Relaxed structures: YCo4Si

The amount of Bi in YCo4Si was varied, by putting it in place of one Si atom in cells of 36 and 24 atoms. In each cell the atoms and the lattice relaxed.

YCo4Si (P-6m2), spin-polarized, relaxed in PBE (VASP):
{"group": "P-6m2", "cell": {"a": 5.052, "c": 3.72}, "sites": [["Co", "1c", "1/3", "2/3", 0], ["Co", "3k", 0.1666, 0.3332, 0.5], ["Si", "1a", 0, 0, 0], ["Y", "1e", "2/3", "1/3", 0]]}

Bi substituting for Si in YCo4Si (P-6m2), 16.7% Bi, spin-polarized, relaxed in PBE (VASP):
{"group": "R32", "cell": {"a": 8.825, "c": 22.599}, "sites": [["Bi", "3a", 0, 0, 0], ["Co", "9d", 0, 0.3318, 0], ["Co", "9e", 0, 0.3105, 0.5], ["Co", "18f", 0.0005, 0.1635, 0.5856], ["Co", "18f", 0.002, 0.1764, 0.0907], ["Co", "18f", 0.0021, 0.1696, 0.2492], ["Si", "3b", 0, 0, 0.5], ["Si", "6c", 0, 0, 0.1688], ["Si", "6c", 0, 0, 0.3298], ["Y", "9d", 0, 0.6537, 0], ["Y", "9e", 0, 0.6606, 0.5]]}

Bi substituting for Si in YCo4Si (P-6m2), 25% Bi, spin-polarized, relaxed in PBE (VASP):
{"group": "Fmm2", "cell": {"a": 7.593, "b": 10.217, "c": 17.75}, "sites": [["Bi", "4a", 0, 0, 0.9964], ["Co", "4a", 0, 0, 0.3212], ["Co", "4a", 0, 0, 0.8315], ["Co", "8b", 0.25, 0.25, 0.1691], ["Co", "8c", 0, 0.2446, 0.0905], ["Co", "8d", 0.2252, 0, 0.4116], ["Co", "16e", 0.2314, 0.1313, 0.5447], ["Co", "16e", 0.246, 0.1257, 0.791], ["Si", "4a", 0, 0, 0.5032], ["Si", "8c", 0, 0.2474, 0.2496], ["Y", "4a", 0, 0, 0.1686], ["Y", "4a", 0, 0, 0.668], ["Y", "8c", 0, 0.2375, 0.4135]]}
